Relaxed structures: Pt2Bi3Te

In Pt2Bi3Te, one Te atom in 6 was replaced by P, Se or Br. All runs used one cell of 36 atoms, in which the atoms and the lattice relaxed.

Pt2Bi3Te (P-3), relaxed in BEEF-vdW (VASP):
{"group": "P-3", "cell": {"a": 8.281, "c": 5.752}, "sites": [["Bi", "6g", 0.1626, 0.8369, 0.2677], ["Pt", "1a", 0, 0, 0], ["Pt", "3e", 0, 0.5, 0], ["Te", "2d", "1/3", "2/3", 0.7855]]}

P substituting for Te in Pt2Bi3Te (P-3), 1 in 6, relaxed in r2SCAN (our DFT code):
{"group": "R3", "cell": {"a": 14.045, "c": 16.947}, "sites": [["Bi", "9b", 0.0026, 0.8307, 0.4214], ["Bi", "9b", 0.005, 0.5074, 0.5783], ["Bi", "9b", 0.1609, 0.6669, 0.7571], ["Bi", "9b", 0.1655, 0.8317, 0.2433], ["Bi", "9b", 0.166, 0.828, 0.5761], ["Bi", "9b", 0.1673, 0.6688, 0.4233], ["P", "3a", 0, 0, 0.9505], ["Pt", "9b", 0.0001, 0.1571, 0.9989], ["Pt", "9b", 0.0025, 0.1684, 0.6651], ["Pt", "9b", 0.0036, 0.6674, 0.3327], ["Pt", "9b", 0.1671, 0.498, 0.9989], ["Te", "3a", 0, 0, 0.2599], ["Te", "3a", 0, 0, 0.5922], ["Te", "9b", 0.0034, 0.3362, 0.7373]]}

P substituting for Te in Pt2Bi3Te (P-3), 1 in 6, relaxed in PBEsol (our DFT code):
{"group": "R3", "cell": {"a": 13.939, "c": 16.581}, "sites": [["Bi", "9b", 0.0029, 0.8313, 0.7565], ["Bi", "9b", 0.0044, 0.5075, 0.9106], ["Bi", "9b", 0.1616, 0.6676, 0.0916], ["Bi", "9b", 0.1652, 0.1632, 0.0927], ["Bi", "9b", 0.1667, 0.8332, 0.5748], ["Bi", "9b", 0.1673, 0.8298, 0.9078], ["P", "3a", 0, 0, 0.2778], ["Pt", "9b", 0.0005, 0.1568, 0.3313], ["Pt", "9b", 0.0024, 0.1685, 0.9985], ["Pt", "9b", 0.0057, 0.6675, 0.6665], ["Pt", "9b", 0.1671, 0.4977, 0.3325], ["Te", "3a", 0, 0, 0.5912], ["Te", "3a", 0, 0, 0.9229], ["Te", "9b", 0.0043, 0.337, 0.0732]]}

P substituting for Te in Pt2Bi3Te (P-3), 1 in 6, relaxed in BEEF-vdW (VASP):
{"group": "R3", "cell": {"a": 14.27, "c": 17.272}, "sites": [["Bi", "9b", 0.0028, 0.8302, 0.7547], ["Bi", "9b", 0.0054, 0.5081, 0.912], ["Bi", "9b", 0.1608, 0.6672, 0.0907], ["Bi", "9b", 0.1655, 0.8317, 0.5766], ["Bi", "9b", 0.1667, 0.8283, 0.9091], ["Bi", "9b", 0.1673, 0.1652, 0.0905], ["P", "3a", 0, 0, 0.283], ["Pt", "9b", 0.0002, 0.1558, 0.3321], ["Pt", "9b", 0.0026, 0.1686, 0.9983], ["Pt", "9b", 0.0044, 0.6669, 0.6662], ["Pt", "9b", 0.167, 0.4979, 0.3323], ["Te", "3a", 0, 0, 0.5945], ["Te", "3a", 0, 0, 0.9263], ["Te", "9b", 0.0039, 0.3368, 0.0696]]}

P substituting for Te in Pt2Bi3Te (P-3), 1 in 6, relaxed in HSE06 (our DFT code):
{"group": "R3", "cell": {"a": 14.072, "c": 16.7}, "sites": [["Bi", "9b", 0, 0.5005, 0.9101], ["Bi", "9b", 0.0029, 0.8304, 0.4206], ["Bi", "9b", 0.0052, 0.5086, 0.5794], ["Bi", "9b", 0.1606, 0.667, 0.756], ["Bi", "9b", 0.1667, 0.8284, 0.5765], ["Bi", "9b", 0.1673, 0.1652, 0.7567], ["P", "3a", 0, 0, 0.9522], ["Pt", "9b", 0.0003, 0.1579, 0.9995], ["Pt", "9b", 0.0025, 0.1683, 0.665], ["Pt", "9b", 0.0055, 0.6677, 0.3325], ["Pt", "9b", 0.1674, 0.498, 0.9988], ["Te", "3a", 0, 0, 0.2608], ["Te", "3a", 0, 0, 0.5927], ["Te", "9b", 0.0032, 0.336, 0.7363]]}

Se substituting for Te in Pt2Bi3Te (P-3), 1 in 6, relaxed in r2SCAN (our DFT code):
{"group": "R3", "cell": {"a": 14.021, "c": 17.022}, "sites": [["Bi", "9b", 0.0019, 0.8305, 0.7559], ["Bi", "9b", 0.0024, 0.5058, 0.9103], ["Bi", "9b", 0.1621, 0.6667, 0.0912], ["Bi", "9b", 0.1636, 0.8301, 0.5772], ["Bi", "9b", 0.1646, 0.8282, 0.9095], ["Bi", "9b", 0.1652, 0.6678, 0.7564], ["Pt", "9b", 0, 0.1617, 0.3332], ["Pt", "9b", 0.0007, 0.6682, 0.0002], ["Pt", "9b", 0.0018, 0.1684, 0.9991], ["Pt", "9b", 0.1667, 0.4982, 0.333], ["Se", "3a", 0, 0, 0.2683], ["Te", "3a", 0, 0, 0.5942], ["Te", "3a", 0, 0, 0.9265], ["Te", "9b", 0.0041, 0.3372, 0.071]]}

Se substituting for Te in Pt2Bi3Te (P-3), 1 in 6, relaxed in PBEsol (our DFT code):
{"group": "R3", "cell": {"a": 13.933, "c": 16.65}, "sites": [["Bi", "9b", 0.0018, 0.8313, 0.7575], ["Bi", "9b", 0.0024, 0.5049, 0.909], ["Bi", "9b", 0.1629, 0.6668, 0.0924], ["Bi", "9b", 0.1647, 0.8313, 0.5757], ["Bi", "9b", 0.1654, 0.8293, 0.9082], ["Bi", "9b", 0.1664, 0.6679, 0.7579], ["Pt", "9b", 0.0001, 0.1615, 0.3328], ["Pt", "9b", 0.0003, 0.6682, 0.0002], ["Pt", "9b", 0.0018, 0.1684, 0.9991], ["Pt", "9b", 0.1668, 0.4982, 0.3331], ["Se", "3a", 0, 0, 0.2659], ["Te", "3a", 0, 0, 0.5919], ["Te", "3a", 0, 0, 0.9242], ["Te", "9b", 0.0043, 0.3374, 0.0733]]}

Se substituting for Te in Pt2Bi3Te (P-3), 1 in 6, relaxed in BEEF-vdW (VASP):
{"group": "R3", "cell": {"a": 14.251, "c": 17.347}, "sites": [["Bi", "9b", 0.002, 0.8302, 0.4228], ["Bi", "9b", 0.0024, 0.5064, 0.5769], ["Bi", "9b", 0.1617, 0.6669, 0.7579], ["Bi", "9b", 0.1637, 0.8303, 0.2436], ["Bi", "9b", 0.1644, 0.8281, 0.576], ["Bi", "9b", 0.1655, 0.6678, 0.4236], ["Pt", "9b", 0.0001, 0.1617, 0.9996], ["Pt", "9b", 0.0004, 0.6686, 0.6669], ["Pt", "9b", 0.0019, 0.1684, 0.6658], ["Pt", "9b", 0.1668, 0.4981, 0.9997], ["Se", "3a", 0, 0, 0.9353], ["Te", "3a", 0, 0, 0.262], ["Te", "3a", 0, 0, 0.5943], ["Te", "9b", 0.0043, 0.3374, 0.7366]]}

Se substituting for Te in Pt2Bi3Te (P-3), 1 in 6, relaxed in HSE06 (our DFT code):
{"group": "R3", "cell": {"a": 14.037, "c": 16.789}, "sites": [["Bi", "9b", 0, 0.8283, 0.4242], ["Bi", "9b", 0.0021, 0.8303, 0.7555], ["Bi", "9b", 0.0022, 0.5061, 0.9108], ["Bi", "9b", 0.1637, 0.8304, 0.5775], ["Bi", "9b", 0.1646, 0.8282, 0.9097], ["Bi", "9b", 0.1654, 0.6679, 0.7562], ["Pt", "9b", 0.0001, 0.1616, 0.3331], ["Pt", "9b", 0.0005, 0.6685, 0.0001], ["Pt", "9b", 0.0019, 0.1684, 0.999], ["Pt", "9b", 0.1668, 0.4981, 0.3331], ["Se", "3a", 0, 0, 0.2695], ["Te", "3a", 0, 0, 0.5953], ["Te", "3a", 0, 0, 0.9273], ["Te", "9b", 0.0042, 0.3373, 0.0701]]}

Br substituting for Te in Pt2Bi3Te (P-3), 1 in 6, relaxed in r2SCAN (our DFT code):
{"group": "R3", "cell": {"a": 14.035, "c": 17.062}, "sites": [["Bi", "9b", 0.0004, 0.8293, 0.7561], ["Bi", "9b", 0.0008, 0.8322, 0.4263], ["Bi", "9b", 0.0009, 0.5074, 0.2453], ["Bi", "9b", 0.1625, 0.667, 0.7539], ["Bi", "9b", 0.1639, 0.8298, 0.9095], ["Bi", "9b", 0.1655, 0.8311, 0.2429], ["Br", "3a", 0, 0, 0.2592], ["Pt", "9b", 0.0004, 0.1677, 0.9991], ["Pt", "9b", 0.0008, 0.6722, 0.3337], ["Pt", "9b", 0.1658, 0.499, 0.3342], ["Pt", "9b", 0.1667, 0.4998, 0.0004], ["Te", "3a", 0, 0, 0.596], ["Te", "3a", 0, 0, 0.9269], ["Te", "9b", 0.0032, 0.3357, 0.0713]]}

Br substituting for Te in Pt2Bi3Te (P-3), 1 in 6, relaxed in PBEsol (our DFT code):
{"group": "R3", "cell": {"a": 13.948, "c": 16.665}, "sites": [["Bi", "9b", 0.0002, 0.83, 0.7576], ["Bi", "9b", 0.0007, 0.5065, 0.2442], ["Bi", "9b", 0.0008, 0.8339, 0.4277], ["Bi", "9b", 0.1626, 0.667, 0.7553], ["Bi", "9b", 0.1647, 0.8307, 0.9079], ["Bi", "9b", 0.1667, 0.8328, 0.241], ["Br", "3a", 0, 0, 0.2577], ["Pt", "9b", 0.0005, 0.1676, 0.9993], ["Pt", "9b", 0.0013, 0.6731, 0.3336], ["Pt", "9b", 0.1657, 0.4988, 0.3342], ["Pt", "9b", 0.1661, 0.0004, 0.3333], ["Te", "3a", 0, 0, 0.5938], ["Te", "3a", 0, 0, 0.9247], ["Te", "9b", 0.0036, 0.336, 0.0738]]}

Br substituting for Te in Pt2Bi3Te (P-3), 1 in 6, relaxed in BEEF-vdW (VASP):
{"group": "R3", "cell": {"a": 14.276, "c": 17.361}, "sites": [["Bi", "9b", 0, 0.8281, 0.0875], ["Bi", "9b", 0.0001, 0.5028, 0.5758], ["Bi", "9b", 0.0007, 0.5088, 0.2457], ["Bi", "9b", 0.0009, 0.8337, 0.4266], ["Bi", "9b", 0.1615, 0.6668, 0.4227], ["Bi", "9b", 0.1663, 0.8312, 0.2425], ["Br", "3a", 0, 0, 0.2567], ["Pt", "9b", 0.0003, 0.1678, 0.6677], ["Pt", "9b", 0.0008, 0.6741, 0.3338], ["Pt", "9b", 0.1656, 0.4986, 0.0001], ["Pt", "9b", 0.1663, 0.4996, 0.6661], ["Te", "3a", 0, 0, 0.5975], ["Te", "3a", 0, 0, 0.9281], ["Te", "9b", 0.0026, 0.335, 0.0707]]}

Br substituting for Te in Pt2Bi3Te (P-3), 1 in 6, relaxed in HSE06 (our DFT code):
{"group": "R3", "cell": {"a": 14.044, "c": 16.86}, "sites": [["Bi", "9b", 0.0002, 0.8274, 0.7518], ["Bi", "9b", 0.0007, 0.5112, 0.9141], ["Bi", "9b", 0.0016, 0.8351, 0.0955], ["Bi", "9b", 0.1609, 0.6675, 0.088], ["Bi", "9b", 0.1649, 0.8315, 0.5753], ["Bi", "9b", 0.167, 0.3355, 0.9097], ["Br", "3a", 0, 0, 0.9272], ["Pt", "9b", 0.0008, 0.678, 0.0003], ["Pt", "9b", 0.0012, 0.1685, 0.3347], ["Pt", "9b", 0.1659, 0.0009, 0.0001], ["Pt", "9b", 0.166, 0.4993, 0.3316], ["Te", "3a", 0, 0, 0.265], ["Te", "3a", 0, 0, 0.5939], ["Te", "9b", 0.0042, 0.3359, 0.7368]]}
